Relaxed structures: Y8SiAs4S3

One point defect at a time was put into Y8SiAs4S3: As vacancy (site 1 of 2); S-on-As antisite (site 1 of 2). The perfect cell has 32 atoms. Its lattice was held, and the atoms relaxed.

A neutral As vacancy (site 1 of 2) in Y8SiAs4S3 (R-3m), 32-atom cell, relaxed in r2SCAN:
{"group": "R-3m", "cell": {"a": 8.107, "c": 39.622}, "sites": [["As", "3b", 0, 0, 0.5], ["As", "9d", 0, 0.5, 0.5], ["As", "9e", 0, 0.5, 0], ["S", "18h", 0.002, 0.501, 0.7496], ["Si", "6c", 0, 0, 0.2505], ["Y", "6c", 0, 0, 0.1254], ["Y", "6c", 0, 0, 0.3742], ["Y", "18h", 0.002, 0.501, 0.8751], ["Y", "18h", 0.0062, 0.5031, 0.3761]]}

A neutral As vacancy (site 1 of 2) in Y8SiAs4S3 (R-3m), 32-atom cell, relaxed in PBEsol:
{"group": "R-3m", "cell": {"a": 8.004, "c": 39.074}, "sites": [["As", "3b", 0, 0, 0.5], ["As", "9d", 0, 0.5, 0.5], ["As", "9e", 0, 0.5, 0], ["S", "18h", 0.0017, 0.5008, 0.7496], ["Si", "6c", 0, 0, 0.2507], ["Y", "6c", 0, 0, 0.1249], ["Y", "6c", 0, 0, 0.3748], ["Y", "18h", 0.0005, 0.5003, 0.8753], ["Y", "18h", 0.0033, 0.5017, 0.3761]]}

A neutral S-on-As antisite (site 1 of 2) in Y8SiAs4S3 (R-3m), 32-atom cell, relaxed in r2SCAN:
{"group": "R-3m", "cell": {"a": 8.107, "c": 39.622}, "sites": [["As", "3b", 0, 0, 0.5], ["As", "9d", 0, 0.5, 0.5], ["As", "9e", 0, 0.5, 0], ["S", "3a", 0, 0, 0], ["S", "18h", 0.0021, 0.501, 0.7496], ["Si", "6c", 0, 0, 0.2504], ["Y", "6c", 0, 0, 0.1254], ["Y", "6c", 0, 0, 0.3746], ["Y", "18h", 0.0031, 0.5016, 0.8754], ["Y", "18h", 0.0045, 0.5023, 0.3754]]}

A neutral S-on-As antisite (site 1 of 2) in Y8SiAs4S3 (R-3m), 32-atom cell, relaxed in PBEsol:
{"group": "R-3m", "cell": {"a": 8.004, "c": 39.074}, "sites": [["As", "3b", 0, 0, 0.5], ["As", "9d", 0, 0.5, 0.5], ["As", "9e", 0, 0.5, 0], ["S", "3a", 0, 0, 0], ["S", "18h", 0.0018, 0.5009, 0.7496], ["Si", "6c", 0, 0, 0.2505], ["Y", "6c", 0, 0, 0.125], ["Y", "6c", 0, 0, 0.3751], ["Y", "18h", 0.001, 0.5005, 0.3754], ["Y", "18h", 0.0018, 0.5009, 0.8756]]}
